Relaxed structures: TlP5

In TlP5, one P atom in 20 (site 4 of 8) was replaced by Si, S or Se. All runs used one cell of 24 atoms, in which the atoms and the lattice relaxed.

TlP5 (Pmc21), relaxed in r2SCAN:
{"group": "Pmc2_1", "cell": {"a": 6.512, "b": 7.123, "c": 12.332}, "sites": [["P", "2a", 0, 0.3485, 0.8295], ["P", "2a", 0, 0.3526, 0.2978], ["P", "2a", 0, 0.3878, 0.1251], ["P", "2b", 0.5, 0.1813, 0.9798], ["P", "2b", 0.5, 0.3528, 0.8322], ["P", "2b", 0.5, 0.3851, 0.1108], ["P", "4c", 0.2465, 0.4113, 0.5816], ["P", "4c", 0.25, 0.2258, 0.7312], ["Tl", "2a", 0, 0.0256, 0.9986], ["Tl", "2b", 0.5, 0.2222, 0.3397]]}

TlP5 (Pmc21), relaxed in PBEsol:
{"group": "Pmc2_1", "cell": {"a": 6.429, "b": 6.88, "c": 12.002}, "sites": [["P", "2a", 0, 0.3347, 0.831], ["P", "2a", 0, 0.3542, 0.3016], ["P", "2a", 0, 0.3868, 0.1235], ["P", "2b", 0.5, 0.1656, 0.9834], ["P", "2b", 0.5, 0.3441, 0.8319], ["P", "2b", 0.5, 0.386, 0.1142], ["P", "4c", 0.2468, 0.4051, 0.5764], ["P", "4c", 0.2504, 0.2084, 0.728], ["Tl", "2a", 0, 0.0155, 0.0016], ["Tl", "2b", 0.5, 0.2243, 0.343]]}

TlP5 (Pmc21), relaxed in HSE06:
{"group": "Pmc2_1", "cell": {"a": 6.483, "b": 7.338, "c": 12.319}, "sites": [["P", "2a", 0, 0.352, 0.298], ["P", "2a", 0, 0.3586, 0.83], ["P", "2a", 0, 0.388, 0.1255], ["P", "2b", 0.5, 0.1938, 0.9771], ["P", "2b", 0.5, 0.3656, 0.832], ["P", "2b", 0.5, 0.3863, 0.1109], ["P", "4c", 0.246, 0.4172, 0.5823], ["P", "4c", 0.2505, 0.2403, 0.7323], ["Tl", "2a", 0, 0.0403, 0.9966], ["Tl", "2b", 0.5, 0.2223, 0.3397]]}

Si substituting for P (site 4 of 8) in TlP5 (Pmc21), 1 in 20, spin-polarized, relaxed in r2SCAN:
24
Lattice="6.4855 0 0 0 7.0933 0.0032 0 0.006 12.4122" pbc="T T T"
P 1.615 4.183 1.035
P 4.87 4.183 1.035
P 3.243 2.737 1.444
P 0 2.766 1.566
P 1.616 5.512 2.886
P 4.87 5.512 2.886
P 0 2.496 3.697
P 0 4.625 4.096
P 3.243 4.619 4.131
Tl 3.243 1.602 4.229
P 3.243 5.835 5.956
Tl 0 6.928 6.182
P 1.595 2.934 7.209
P 4.891 2.934 7.209
P 3.243 4.379 7.569
P 0 4.361 7.765
P 1.631 1.595 9.049
P 4.855 1.595 9.049
P 0 4.597 9.9
P 0 2.463 10.266
P 3.243 2.491 10.286
Tl 3.243 5.492 10.404
Si 3.243 1.127 12.183
Tl 0 0.229 12.407

Si substituting for P (site 4 of 8) in TlP5 (Pmc21), 1 in 20, spin-polarized, relaxed in PBEsol:
24
Lattice="6.3984 0 0 0 6.8388 -0.0035 0 -0.0057 12.0517" pbc="T T T"
Tl 0 0.128 0.038
P 1.598 4.081 0.935
P 4.8 4.081 0.935
P 3.199 2.643 1.43
P 0 2.663 1.489
P 1.593 5.44 2.762
P 4.805 5.44 2.762
P 0 2.409 3.63
P 3.199 4.521 4.005
P 0 4.55 3.996
Tl 3.199 1.569 4.143
P 3.199 5.745 5.828
Tl 0 6.746 6.043
P 1.574 2.784 6.928
P 4.824 2.784 6.928
P 3.199 4.213 7.39
P 0 4.208 7.522
P 1.614 1.403 8.737
P 4.784 1.403 8.737
P 0 4.406 9.668
P 0 2.254 9.98
P 3.199 2.324 9.985
Tl 3.199 5.253 10.139
Si 3.199 0.953 11.872

S substituting for P (site 4 of 8) in TlP5 (Pmc21), 1 in 20, relaxed in r2SCAN:
24
Lattice="6.5209 0 0 0 7.1196 -0.0208 0 -0.0342 12.272" pbc="T T T"
Tl 0 7.027 -0.011
P 1.552 4.16 0.976
P 4.969 4.16 0.976
P 3.26 2.755 1.401
P 0 2.666 1.536
P 1.612 5.486 2.773
P 4.909 5.486 2.773
P 0 2.509 3.672
P 0 4.646 4.031
P 3.26 4.595 4.043
Tl 3.26 1.582 4.273
P 3.26 5.819 5.85
Tl 0 6.974 6.12
P 1.606 2.891 7.141
P 4.915 2.891 7.141
P 3.26 4.373 7.472
P 0 4.344 7.615
P 1.612 1.6 8.983
P 4.909 1.6 8.983
P 0 4.608 9.743
P 0 2.494 10.23
P 3.26 2.562 10.153
Tl 3.26 5.552 10.225
S 3.26 1.39 12.038

S substituting for P (site 4 of 8) in TlP5 (Pmc21), 1 in 20, relaxed in PBEsol:
24
Lattice="6.435 0 0 0 6.9273 -0.0232 0 -0.0384 11.9276" pbc="T T T"
P 1.534 4.077 0.883
P 4.901 4.077 0.883
P 3.218 2.695 1.406
P 0 2.577 1.468
P 1.589 5.424 2.669
P 4.846 5.424 2.669
P 0 2.434 3.609
P 3.218 4.5 3.925
P 0 4.579 3.951
Tl 3.218 1.53 4.182
P 3.218 5.745 5.726
Tl 0 6.841 5.972
P 1.588 2.76 6.882
P 4.847 2.76 6.882
P 3.218 4.233 7.303
P 0 4.227 7.358
P 1.578 1.459 8.715
P 4.857 1.459 8.715
P 0 4.495 9.49
P 3.218 2.45 9.871
P 0 2.378 9.981
Tl 3.218 5.391 9.988
S 3.218 1.269 11.718
Tl 0 6.801 11.902

S substituting for P (site 4 of 8) in TlP5 (Pmc21), 1 in 20, relaxed in HSE06:
24
Lattice="6.486 0 0 0 7.2748 -0.007 0 -0.0113 12.2436" pbc="T T T"
Tl 0 7.159 0.057
P 1.537 4.214 0.978
P 4.949 4.214 0.978
P 3.243 2.823 1.399
P 0 2.716 1.542
P 1.602 5.533 2.766
P 4.884 5.533 2.766
P 0 2.567 3.677
P 3.243 4.638 4.027
P 0 4.7 4.026
Tl 3.243 1.631 4.267
P 3.243 5.887 5.811
Tl 0 7.068 6.063
P 1.591 3.013 7.141
P 4.895 3.013 7.141
P 3.243 4.476 7.467
P 0 4.466 7.616
P 1.6 1.741 8.991
P 4.886 1.741 8.991
P 0 4.741 9.742
P 3.243 2.717 10.14
P 0 2.632 10.231
Tl 3.243 5.697 10.213
S 3.243 1.527 11.967

Se substituting for P (site 4 of 8) in TlP5 (Pmc21), 1 in 20, relaxed in r2SCAN:
24
Lattice="6.5102 0 0 0 7.1048 0.1314 0 0.2249 12.6393" pbc="T T T"
Tl 0 0.23 0.147
P 1.66 4.423 1.272
P 4.85 4.423 1.272
P 3.255 2.986 1.643
P 0 3 1.667
P 1.606 5.704 3.175
P 4.904 5.704 3.175
P 0 2.622 3.785
Tl 3.255 1.776 4.347
P 0 4.722 4.327
P 3.255 4.793 4.382
P 3.255 6 6.218
Tl 0 7.071 6.39
P 1.592 3.083 7.348
P 4.918 3.083 7.348
P 3.255 4.502 7.79
P 0 4.486 7.996
P 1.608 1.607 9.065
P 4.903 1.607 9.065
P 0 4.559 10.146
P 3.255 2.426 10.328
P 0 2.409 10.368
Tl 3.255 5.435 10.738
Se 3.255 1.145 12.132

Se substituting for P (site 4 of 8) in TlP5 (Pmc21), 1 in 20, relaxed in PBEsol:
24
Lattice="6.4284 0 0 0 6.8884 0.0984 0 0.167 12.2255" pbc="T T T"
Tl 0 0.133 0.122
P 1.642 4.272 1.13
P 4.786 4.272 1.13
P 0 2.843 1.542
P 3.214 2.843 1.631
P 1.574 5.577 3
P 4.854 5.577 3
P 0 2.484 3.668
P 0 4.595 4.193
P 3.214 4.635 4.187
Tl 3.214 1.674 4.282
P 3.214 5.869 6.02
Tl 0 6.891 6.169
P 1.561 2.929 7.04
P 4.867 2.929 7.04
P 3.214 4.324 7.558
P 0 4.353 7.708
P 1.589 1.448 8.749
P 4.84 1.448 8.749
P 0 4.412 9.862
P 3.214 2.357 9.98
P 0 2.255 10.063
Tl 3.214 5.303 10.392
Se 3.214 1.122 11.849

Se substituting for P (site 4 of 8) in TlP5 (Pmc21), 1 in 20, relaxed in HSE06:
24
Lattice="6.4845 0 0 0 7.2131 0.102 0 0.1753 12.6805" pbc="T T T"
Tl 0 0.288 0.108
P 1.647 4.457 1.291
P 4.837 4.457 1.291
P 3.242 3.02 1.649
P 0 3.031 1.67
P 1.599 5.695 3.204
P 4.885 5.695 3.204
P 0 2.621 3.778
Tl 3.242 1.745 4.335
P 0 4.708 4.346
P 3.242 4.769 4.39
P 3.242 6.003 6.205
Tl 0 7.091 6.387
P 1.582 3.122 7.357
P 4.903 3.122 7.357
P 3.242 4.528 7.8
P 0 4.521 8.004
P 1.606 1.664 9.076
P 4.879 1.664 9.076
P 0 4.598 10.149
P 3.242 2.511 10.319
P 0 2.453 10.37
Tl 3.242 5.525 10.738
Se 3.242 1.246 12.132
